Relaxed structures: SnS2

In SnS2, one Sn atom in 8 was replaced by Ca, Er or Re. All runs used one cell of 24 atoms, in which the atoms and the lattice relaxed.

SnS2 (P63mc), relaxed in rVV10 (our DFT code):
{"group": "P6_3mc", "cell": {"a": 3.74, "c": 11.727}, "sites": [["S", "2a", 0, 0, 0.1272], ["S", "2b", "1/3", "2/3", 0.373], ["Sn", "2b", "1/3", "2/3", 0.9999]]}

Ca substituting for Sn in SnS2 (P63mc), 1 in 8, spin-polarized, relaxed in rVV10 (our DFT code):
{"group": "P3m1", "cell": {"a": 7.591, "c": 11.271}, "sites": [["Ca", "1a", 0, 0, 0.9936], ["S", "1a", 0, 0, 0.6325], ["S", "1b", "1/3", "2/3", 0.3716], ["S", "1b", "1/3", "2/3", 0.8667], ["S", "1c", "2/3", "1/3", 0.1315], ["S", "3d", 0.1737, 0.3473, 0.1298], ["S", "3d", 0.3338, 0.1669, 0.3708], ["S", "3d", 0.3543, 0.1771, 0.8651], ["S", "3d", 0.5, 0.0001, 0.6329], ["Sn", "1c", "2/3", "1/3", 0.5027], ["Sn", "3d", 0.1663, 0.3326, 0.5021], ["Sn", "3d", 0.5002, 0.0003, 0.9998]]}

Ca substituting for Sn in SnS2 (P63mc), 1 in 8, spin-polarized, relaxed in r2SCAN+rVV10 (VASP) (doubtful):
{"group": "P3m1", "cell": {"a": 7.413, "c": 11.571}, "sites": [["Ca", "1a", 0, 0, 0.996], ["S", "1a", 0, 0, 0.6263], ["S", "1b", "1/3", "2/3", 0.3766], ["S", "1b", "1/3", "2/3", 0.8729], ["S", "1c", "2/3", "1/3", 0.1264], ["S", "3d", 0.0003, 0.5001, 0.6264], ["S", "3d", 0.1754, 0.3508, 0.1272], ["S", "3d", 0.3336, 0.1668, 0.3759], ["S", "3d", 0.3562, 0.1781, 0.8694], ["Sn", "1c", "2/3", "1/3", 0.5016], ["Sn", "3d", 0.1663, 0.3326, 0.5012], ["Sn", "3d", 0.5001, 0.0003, 0]]}

Er substituting for Sn in SnS2 (P63mc), 1 in 8, spin-polarized, relaxed in rVV10 (our DFT code):
{"group": "P3m1", "cell": {"a": 7.56, "c": 11.428}, "sites": [["Er", "1a", 0, 0, 0.9964], ["S", "1a", 0, 0, 0.6296], ["S", "1b", "1/3", "2/3", 0.372], ["S", "1b", "1/3", "2/3", 0.8701], ["S", "1c", "2/3", "1/3", 0.1292], ["S", "3d", 0.0001, 0.5, 0.6304], ["S", "3d", 0.1711, 0.3422, 0.1297], ["S", "3d", 0.3338, 0.1669, 0.3715], ["S", "3d", 0.3459, 0.173, 0.8678], ["Sn", "1c", "2/3", "1/3", 0.5018], ["Sn", "3d", 0.1666, 0.3332, 0.501], ["Sn", "3d", 0.5002, 0.0003, 0]]}

Re substituting for Sn in SnS2 (P63mc), 1 in 8, relaxed in rVV10 (our DFT code):
{"group": "P3m1", "cell": {"a": 7.498, "c": 11.442}, "sites": [["Re", "1a", 0, 0, 0.0263], ["S", "1a", 0, 0, 0.6278], ["S", "1b", "1/3", "2/3", 0.3676], ["S", "1b", "1/3", "2/3", 0.868], ["S", "1c", "2/3", "1/3", 0.1317], ["S", "3d", 0.1552, 0.3104, 0.1241], ["S", "3d", 0.2971, 0.1485, 0.8817], ["S", "3d", 0.3317, 0.1658, 0.3674], ["S", "3d", 0.5007, 0.0014, 0.6279], ["Sn", "1c", "2/3", "1/3", 0.4966], ["Sn", "3d", 0.1663, 0.3326, 0.4987], ["Sn", "3d", 0.5038, 0.0076, 0.9942]]}

Re substituting for Sn in SnS2 (P63mc), 1 in 8, relaxed in r2SCAN+rVV10 (VASP):
{"group": "P3m1", "cell": {"a": 7.331, "c": 11.625}, "sites": [["Re", "1a", 0, 0, 0.0241], ["S", "1a", 0, 0, 0.6236], ["S", "1b", "1/3", "2/3", 0.3719], ["S", "1b", "1/3", "2/3", 0.8735], ["S", "1c", "2/3", "1/3", 0.1274], ["S", "3d", 0.158, 0.3159, 0.1201], ["S", "3d", 0.3014, 0.1507, 0.8852], ["S", "3d", 0.3321, 0.166, 0.3716], ["S", "3d", 0.5005, 0.0011, 0.6235], ["Sn", "1c", "2/3", "1/3", 0.4966], ["Sn", "3d", 0.1664, 0.3328, 0.4983], ["Sn", "3d", 0.5033, 0.0065, 0.9956]]}
